Crystal record: Nb4ZnC2P (P-6m2)

The starting structure is a calculated one from the Open Quantum Materials Database.

r2SCAN: meta-GGA DFT (our DFT code), gave the structure
PBEsol: plane-wave DFT (our DFT code), relaxed for itself

Computing times, on virtual CPUs of a shared AMD EPYC server
Method | k-points | One run
r2SCAN (our DFT code) | 13×13×3 | 42 s on 1 CPU
PBEsol (our DFT code) | 13×13×3 | 28 s on 1 CPU
MS0 (VASP) | 13×13×3 | not given
r2SCAN+SOC (our DFT code) | 13×13×3 | 1.7 min on 1 CPU
HSE06 (our DFT code) | 11×11×3 | 33 s on 6 CPUs
One run is the wall time to compute the 8-atom cell from scratch, at fixed geometry with those k-points, plus any analysis of its bands, orbitals and charges, which differs between methods.

The formation energy's elemental references include diamond-cubic C and orthorhombic P. The resistivity is only the part that phonons cause in a perfect, ordered crystal, by the Boltzmann equation with harmonic phonons and no thermal expansion. In tests, half of 74 compounds measured 1.1 to 2 times r2SCAN's value, or 1.2 to 2.1 times PBEsol's, in part from their defects. A quarter measured more, carbides often several times as much, and a few about a third less than was computed. The mean over directions is the inverse of the mean conductivity, and is near a polycrystal's value.

The crystal is hexagonal (P-6m2). Its primitive cell in JSON:
{"lattice_angstrom": [[3.2379, 0.0, 0.0], [-1.619, 2.8041, 0.0], [0.0, 0.0, 12.4426]], "species": ["C", "C", "P", "Zn", "Nb", "Nb", "Nb", "Nb"], "fractional": [[0.6667, 0.3333, 0.2612], [0.6667, 0.3333, 0.7388], [0.3333, 0.6667, 0.5], [0.0, 0.0, 0.0], [0.0, 0.0, 0.3615], [0.0, 0.0, 0.6385], [0.3333, 0.6667, 0.173], [0.3333, 0.6667, 0.827]]}

Formation energy (eV/atom): r2SCAN gives −0.697, PBEsol gives −0.672
Volume per atom (Å³): r2SCAN gives 14.12, PBEsol gives 13.80
Resistivity from phonons at 300 K (mean over directions), in μΩ cm: r2SCAN gives 32.4, PBEsol gives 27.6
Bulk modulus (GPa): PBEsol gives 193

It has no band gap in r2SCAN, and the states at the Fermi level are mainly Nb d. It has none in HSE06 either.

At 0 K, r2SCAN finds no imaginary vibration in a supercell of 400 atoms.